Relaxed structures: Si6CSn4Ge

Biaxial strain was applied to Si6CSn4Ge in the (010) plane. Positive strain is tensile. Indices refer to the conventional cell of the ordered crystal (P1). The atoms and the rest of the lattice relaxed, so that the only stress is the imposed one.

Si6CSn4Ge (P1), relaxed in LDA (CP2K):
12
Lattice="-0.0011 -5.5519 -0.0004 1.9366 2.7727 5.8779 -7.8958 -0.0025 -0.0018" pbc="T T T"
C -3.999 -3.224 0.034
Sn -0.002 -3.211 0.006
Si -5.578 -2.045 0.026
Si -2.368 -2.131 0.08
Si -3.984 -4.343 1.622
Ge -5.748 -0.474 1.855
Si 0.079 0.731 1.891
Sn -2.119 -0.463 1.968
Si -5.918 -1.845 3.838
Sn -3.855 -3.234 3.925
Sn -0.147 -3.259 3.968
Si -2.05 -1.513 4.286

Si6CSn4Ge (P1), -0.5% biaxial strain in the (010) plane, relaxed in r2SCAN (our DFT code):
12
Lattice="0.0002 -5.6064 -0.0001 1.9647 2.7991 5.9892 -7.9794 -0.0006 -0.0128" pbc="T T T"
C -4.044 -3.255 0.034
Sn -0.004 -3.249 0.005
Si -5.638 -2.059 0.025
Si -2.396 -2.152 0.077
Si -4.023 -4.386 1.641
Ge -5.807 -0.473 1.878
Si 0.088 0.738 1.93
Sn -2.136 -0.476 2.007
Si -5.971 -1.851 3.887
Sn -3.891 -3.271 3.989
Sn -0.138 -3.288 4.041
Si -2.066 -1.525 4.372

Si6CSn4Ge (P1), -0.5% biaxial strain in the (010) plane, relaxed in PBEsol (our DFT code):
12
Lattice="-0.0014 -5.5888 0.0009 1.9493 2.7899 5.9653 -7.9443 -0.0029 -0.0027" pbc="T T T"
C -4.032 -3.247 0.039
Sn -0.009 -3.225 0.008
Si -5.606 -2.06 0.032
Si -2.401 -2.151 0.08
Si -4.012 -4.361 1.638
Ge -5.768 -0.479 1.88
Si 0.089 0.726 1.917
Sn -2.139 -0.476 2.002
Si -5.949 -1.851 3.885
Sn -3.866 -3.267 3.983
Sn -0.152 -3.286 4.024
Si -2.059 -1.508 4.364

Si6CSn4Ge (P1), -0.5% biaxial strain in the (010) plane, relaxed in LDA (CP2K):
12
Lattice="-0.0006 -5.524 -0.0003 1.9271 2.7585 5.8944 -7.856 -0.0018 -0.0025" pbc="T T T"
C -3.979 -3.208 0.034
Sn -0.003 -3.198 0.005
Si -5.552 -2.031 0.028
Si -2.355 -2.117 0.077
Si -3.962 -4.319 1.625
Ge -5.717 -0.47 1.862
Si 0.079 0.73 1.898
Sn -2.109 -0.467 1.976
Si -5.886 -1.832 3.846
Sn -3.834 -3.224 3.934
Sn -0.146 -3.243 3.977
Si -2.04 -1.503 4.299

Si6CSn4Ge (P1), -1% biaxial strain in the (010) plane, relaxed in r2SCAN (our DFT code):
12
Lattice="0.0002 -5.5782 0 1.9556 2.785 6.0057 -7.9393 -0.0006 -0.0138" pbc="T T T"
C -4.025 -3.239 0.034
Sn -0.005 -3.236 0.003
Si -5.611 -2.046 0.027
Si -2.384 -2.138 0.074
Si -4.001 -4.362 1.644
Ge -5.776 -0.471 1.884
Si 0.087 0.737 1.937
Sn -2.126 -0.48 2.015
Si -5.938 -1.838 3.895
Sn -3.869 -3.262 3.998
Sn -0.138 -3.273 4.05
Si -2.056 -1.514 4.386

Si6CSn4Ge (P1), -1% biaxial strain in the (010) plane, relaxed in PBEsol (our DFT code):
12
Lattice="-0.0014 -5.5607 0.0011 1.9399 2.7756 5.9843 -7.9043 -0.0028 -0.0033" pbc="T T T"
C -4.013 -3.232 0.039
Sn -0.01 -3.213 0.007
Si -5.58 -2.046 0.035
Si -2.388 -2.136 0.076
Si -3.989 -4.335 1.642
Ge -5.736 -0.476 1.888
Si 0.088 0.724 1.925
Sn -2.13 -0.481 2.012
Si -5.917 -1.837 3.895
Sn -3.845 -3.259 3.993
Sn -0.151 -3.27 4.034
Si -2.05 -1.497 4.379

Si6CSn4Ge (P1), -1% biaxial strain in the (010) plane, relaxed in LDA (CP2K):
12
Lattice="-0.0006 -5.4962 -0.0002 1.9179 2.7446 5.9116 -7.8165 -0.0018 -0.0031" pbc="T T T"
C -3.96 -3.192 0.034
Sn -0.004 -3.186 0.004
Si -5.526 -2.017 0.03
Si -2.342 -2.103 0.074
Si -3.94 -4.294 1.628
Ge -5.687 -0.467 1.868
Si 0.077 0.729 1.905
Sn -2.099 -0.472 1.985
Sn -3.813 -3.215 3.943
Si -5.854 -1.819 3.855
Sn -0.145 -3.227 3.987
Si -2.031 -1.493 4.313

Si6CSn4Ge (P1), -1.5% biaxial strain in the (010) plane, relaxed in r2SCAN (our DFT code):
12
Lattice="0.0002 -5.55 0 1.9461 2.7709 6.0229 -7.8992 -0.0006 -0.014" pbc="T T T"
C -4.005 -3.223 0.034
Sn -0.006 -3.224 0.002
Si -5.585 -2.033 0.03
Si -2.371 -2.124 0.072
Si -3.979 -4.337 1.647
Ge -5.745 -0.468 1.891
Si 0.086 0.736 1.944
Sn -2.116 -0.485 2.024
Si -5.906 -1.825 3.904
Sn -3.848 -3.253 4.008
Sn -0.137 -3.256 4.06
Si -2.047 -1.503 4.4

Si6CSn4Ge (P1), -1.5% biaxial strain in the (010) plane, relaxed in PBEsol (our DFT code):
12
Lattice="-0.0014 -5.5326 0.0004 1.9306 2.7624 6.0048 -7.8644 -0.0028 -0.0038" pbc="T T T"
C -3.993 -3.215 0.039
Sn -0.011 -3.204 0.004
Si -5.555 -2.032 0.039
Si -2.375 -2.122 0.072
Si -3.966 -4.31 1.645
Ge -5.706 -0.471 1.895
Si 0.085 0.725 1.936
Sn -2.12 -0.488 2.022
Si -5.883 -1.824 3.903
Sn -3.823 -3.251 4.004
Sn -0.151 -3.251 4.046
Si -2.042 -1.485 4.396

Si6CSn4Ge (P1), -1.5% biaxial strain in the (010) plane, relaxed in LDA (CP2K):
12
Lattice="-0.0006 -5.4684 -0.0001 1.9086 2.7306 5.9298 -7.777 -0.0018 -0.0035" pbc="T T T"
C -3.94 -3.177 0.034
Sn -0.004 -3.174 0.004
Si -5.5 -2.004 0.033
Si -2.329 -2.088 0.071
Si -3.918 -4.269 1.632
Ge -5.656 -0.465 1.875
Si 0.076 0.728 1.913
Sn -2.09 -0.477 1.994
Si -5.822 -1.806 3.865
Sn -3.793 -3.207 3.954
Sn -0.145 -3.211 3.997
Si -2.022 -1.482 4.328

Si6CSn4Ge (P1), -1.5% biaxial strain in the (010) plane, other dimensions held, relaxed in r2SCAN (our DFT code):
12
Lattice="0.0002 -5.55 -0.0004 1.9447 2.7713 5.9744 -7.8992 -0.0006 -0.0123" pbc="T T T"
C -4.006 -3.223 0.034
Sn -0.006 -3.214 0.004
Si -5.584 -2.035 0.03
Si -2.373 -2.128 0.073
Si -3.981 -4.339 1.636
Ge -5.743 -0.468 1.877
Si 0.089 0.731 1.926
Sn -2.116 -0.479 2.005
Si -5.91 -1.828 3.876
Sn -0.139 -3.257 4.027
Sn -3.85 -3.248 3.978
Si -2.047 -1.505 4.363

Si6CSn4Ge (P1), -1.5% biaxial strain in the (010) plane, other dimensions held, relaxed in PBEsol (our DFT code):
12
Lattice="-0.0014 -5.5326 0.0003 1.9286 2.7624 5.9498 -7.8644 -0.0028 -0.0012" pbc="T T T"
C -3.994 -3.216 0.04
Sn -0.012 -3.19 0.007
Si -5.553 -2.035 0.038
Si -2.378 -2.125 0.075
Si -3.969 -4.312 1.635
Ge -5.703 -0.474 1.88
Si 0.09 0.718 1.912
Sn -2.119 -0.479 1.999
Si -5.889 -1.828 3.875
Sn -0.154 -3.254 4.008
Sn -3.827 -3.244 3.973
Si -2.04 -1.489 4.353

Si6CSn4Ge (P1), -1.5% biaxial strain in the (010) plane, other dimensions held, relaxed in LDA (CP2K):
12
Lattice="-0.0006 -5.4684 -0.0001 1.9075 2.7306 5.8782 -7.777 -0.0018 -0.0021" pbc="T T T"
C -3.941 -3.177 0.034
Sn -0.005 -3.163 0.006
Si -5.499 -2.007 0.033
Si -2.331 -2.092 0.073
Si -3.92 -4.271 1.621
Ge -5.653 -0.465 1.86
Si 0.08 0.722 1.893
Sn -2.089 -0.47 1.973
Si -5.826 -1.809 3.835
Sn -3.795 -3.202 3.923
Sn -0.147 -3.212 3.962
Si -2.021 -1.485 4.288
